Cubic Sc3GaGe from first principles

This crystal was modelled from Sc3GaC (Pm-3m) by replacing C by Ge.

How was it computed?
We optimised the atoms and lattice with plane-wave PBE in GPAW, keeping the symmetry. For comparison we relaxed it with the machine-learned potential PET-OMAD-S and r2SCAN (VASP).

Computing times, on virtual CPUs of a shared server
Method | k-points | One run
PBE (GPAW) | 9×9×9 | 88 s on 2 CPUs
r2SCAN (VASP) | 9×9×9 | not given
PET-OMAD-S | n/a | under 1 s on 1 CPU
One run is the wall time to compute the 5-atom cell from scratch, at fixed geometry with those k-points, plus any analysis of its bands, orbitals and charges, which differs between methods.

A machine-learned potential finds that this structure, once disturbed, distorts and gains at least 318 meV per atom.

Where are the atoms?
data_Sc3GaGe
_symmetry_space_group_name_H-M 'Pm-3m'
_symmetry_Int_Tables_number 221
_cell_length_a 5.015
_cell_length_b 5.015
_cell_length_c 5.015
_cell_angle_alpha 90
_cell_angle_beta 90
_cell_angle_gamma 90
loop_
_atom_site_label
_atom_site_fract_x
_atom_site_fract_y
_atom_site_fract_z
Ge1 0.5 0.5 0.5
Sc1 0 0.5 0.5
Ga1 0 0 0

What does the calculation predict?
Property | PBE | PET-OMAD-S | r2SCAN
Formation energy (eV/atom) | −0.175 | −0.212 | −0.245
Volume per atom (Å³) | 25.22 | 24.35 | 25.01
Bulk modulus (GPa) | 58 | 64 | n/a
Shear modulus (GPa) | 37 | 40 | n/a
Debye temperature from elasticity (K) | 356 | 369 | n/a
Highest TO phonon at Γ (cm⁻¹) | 373 | 394 | n/a

It has no band gap in PBE.

What is known of its stability?
At 0 K, PBE finds it unstable, with imaginary vibration at the zone centre (down to 57i cm⁻¹).